Crystal record: Be2Cd4Se3Te3 (P3m1)

Be2Cd4Se3Te3 was built from Mg2Cd4Se3Te3 (P3m1; itself made from CdSe by substitution) by replacing Mg by Be.

VASP relaxed the cell in PBEsol, with PBE PAW potentials (Be, Se, Cd, Te), a 450 eV cutoff, Gaussian smearing of 0.02 eV. That geometry also served for the hybrid HSE06@PBE (GPAW).

Computing times, on virtual CPUs of a shared server
Method | k-points | One run
PBEsol (VASP) | 7×7×1 | not given
HSE06@PBE (GPAW) | 4×4×1 | 67 s on 4 CPUs
One run is the wall time to compute the 12-atom cell from scratch, at fixed geometry with those k-points, plus any analysis of its bands, orbitals and charges, which differs between methods.

A machine-learned potential finds that this structure, once disturbed, distorts and gains at least 27 meV per atom. Spin-orbit coupling is left out of the properties listed below, though the crystal holds Te.

data_Be2Cd4Se3Te3
_symmetry_space_group_name_H-M 'P3m1'
_symmetry_Int_Tables_number 156
_cell_length_a 4.21
_cell_length_b 4.21
_cell_length_c 21.208
_cell_angle_alpha 90
_cell_angle_beta 90
_cell_angle_gamma 120
loop_
_atom_site_label
_atom_site_fract_x
_atom_site_fract_y
_atom_site_fract_z
Be1 0.6667 0.3333 0.6586
Be2 0.6667 0.3333 0.3426
Se1 0.3333 0.6667 0.6861
Se2 0.6667 0.3333 0.5548
Se3 0.3333 0.6667 0.0464
Cd1 0.3333 0.6667 0.8092
Cd2 0.3333 0.6667 0.508
Cd3 0.3333 0.6667 0.1688
Cd4 0.6667 0.3333 0.9998
Te1 0.6667 0.3333 0.8691
Te2 0.3333 0.6667 0.3765
Te3 0.6667 0.3333 0.2284

Property | Method and value
Band gap (eV) | PBEsol gives 0.30, HSE06@PBE gives 1.09
Formation energy (eV/atom) | PBEsol gives −0.387
Volume per atom (Å³) | PBEsol gives 27.13
Harmonic-mean electron mass (m_e) | PBEsol gives 0.084

In PBEsol the gap is direct; the valence edge is mainly Te p; the conduction edge is mainly Cd s and Se s.

At 0 K, the machine-learned potential PET-OMAD-S finds a vibration that is very soft or unstable.